Relaxed structures: TiTaAl4

One point defect at a time was put into TiTaAl4: Al vacancy (site 1 of 4); Ta vacancy. The perfect cell has 36 atoms. Its lattice was held, and the atoms relaxed.

A neutral Al vacancy (site 1 of 4) in TiTaAl4 (Amm2), 36-atom cell, relaxed in r2SCAN (VASP):
{"group": "Imm2", "cell": {"a": 7.961, "b": 11.734, "c": 12.158}, "sites": [["Al", "2b", 0, 0.5, 0.0008], ["Al", "4c", 0.2458, 0, 0.3271], ["Al", "4c", 0.2479, 0, 0.6716], ["Al", "4c", 0.2496, 0, 0.0016], ["Al", "4d", 0, 0.1676, 0.001], ["Al", "4d", 0, 0.3313, 0.5009], ["Al", "8e", 0.2433, 0.1611, 0.5013], ["Al", "8e", 0.2491, 0.3329, 0.3261], ["Al", "8e", 0.2497, 0.3332, 0.671], ["Ta", "2a", 0, 0, 0.8428], ["Ta", "2b", 0, 0.5, 0.3444], ["Ta", "4d", 0, 0.169, 0.3422], ["Ta", "4d", 0, 0.3336, 0.8448], ["Ti", "2a", 0, 0, 0.1573], ["Ti", "2b", 0, 0.5, 0.6554], ["Ti", "4d", 0, 0.1694, 0.6581], ["Ti", "4d", 0, 0.3334, 0.1549]]}

A neutral Al vacancy (site 1 of 4) in TiTaAl4 (Amm2), 36-atom cell, relaxed in LDA (VASP):
{"group": "Imm2", "cell": {"a": 7.873, "b": 11.617, "c": 12.066}, "sites": [["Al", "2b", 0, 0.5, 0.0012], ["Al", "4c", 0.2453, 0, 0.3266], ["Al", "4c", 0.2468, 0, 0.6715], ["Al", "4c", 0.2496, 0, 0.002], ["Al", "4d", 0, 0.1681, 0.0013], ["Al", "4d", 0, 0.3311, 0.5012], ["Al", "8e", 0.2421, 0.1599, 0.5017], ["Al", "8e", 0.2492, 0.3329, 0.3256], ["Al", "8e", 0.2497, 0.3331, 0.6711], ["Ta", "2a", 0, 0, 0.843], ["Ta", "2b", 0, 0.5, 0.3443], ["Ta", "4d", 0, 0.169, 0.3417], ["Ta", "4d", 0, 0.334, 0.8448], ["Ti", "2a", 0, 0, 0.1569], ["Ti", "2b", 0, 0.5, 0.6552], ["Ti", "4d", 0, 0.1695, 0.6585], ["Ti", "4d", 0, 0.3338, 0.1546]]}

A neutral Ta vacancy in TiTaAl4 (Amm2), 36-atom cell, relaxed in r2SCAN (VASP):
{"group": "Imm2", "cell": {"a": 7.961, "b": 11.734, "c": 12.158}, "sites": [["Al", "2a", 0, 0, 0.5043], ["Al", "2b", 0, 0.5, 0.0034], ["Al", "4c", 0.2455, 0, 0.9982], ["Al", "4c", 0.2462, 0, 0.6721], ["Al", "4c", 0.2483, 0, 0.3257], ["Al", "4d", 0, 0.1629, 0.996], ["Al", "4d", 0, 0.3357, 0.4999], ["Al", "8e", 0.2453, 0.1653, 0.8277], ["Al", "8e", 0.249, 0.3319, 0.0015], ["Al", "8e", 0.2491, 0.1653, 0.1717], ["Ta", "2b", 0, 0.5, 0.3442], ["Ta", "4d", 0, 0.1663, 0.3446], ["Ta", "4d", 0, 0.3349, 0.8447], ["Ti", "2a", 0, 0, 0.1533], ["Ti", "2b", 0, 0.5, 0.6571], ["Ti", "4d", 0, 0.1714, 0.6543], ["Ti", "4d", 0, 0.3343, 0.1591]]}

A neutral Ta vacancy in TiTaAl4 (Amm2), 36-atom cell, relaxed in LDA (VASP):
{"group": "Imm2", "cell": {"a": 7.873, "b": 11.617, "c": 12.066}, "sites": [["Al", "2a", 0, 0, 0.5045], ["Al", "2b", 0, 0.5, 0.0038], ["Al", "4c", 0.2454, 0, 0.9984], ["Al", "4c", 0.2457, 0, 0.6724], ["Al", "4c", 0.2482, 0, 0.3252], ["Al", "4d", 0, 0.163, 0.9965], ["Al", "4d", 0, 0.3358, 0.5001], ["Al", "8e", 0.2444, 0.165, 0.827], ["Al", "8e", 0.249, 0.332, 0.0019], ["Al", "8e", 0.249, 0.1654, 0.172], ["Ta", "2b", 0, 0.5, 0.3439], ["Ta", "4d", 0, 0.1665, 0.3445], ["Ta", "4d", 0, 0.335, 0.8447], ["Ti", "2a", 0, 0, 0.1533], ["Ti", "2b", 0, 0.5, 0.657], ["Ti", "4d", 0, 0.172, 0.6538], ["Ti", "4d", 0, 0.3345, 0.1592]]}
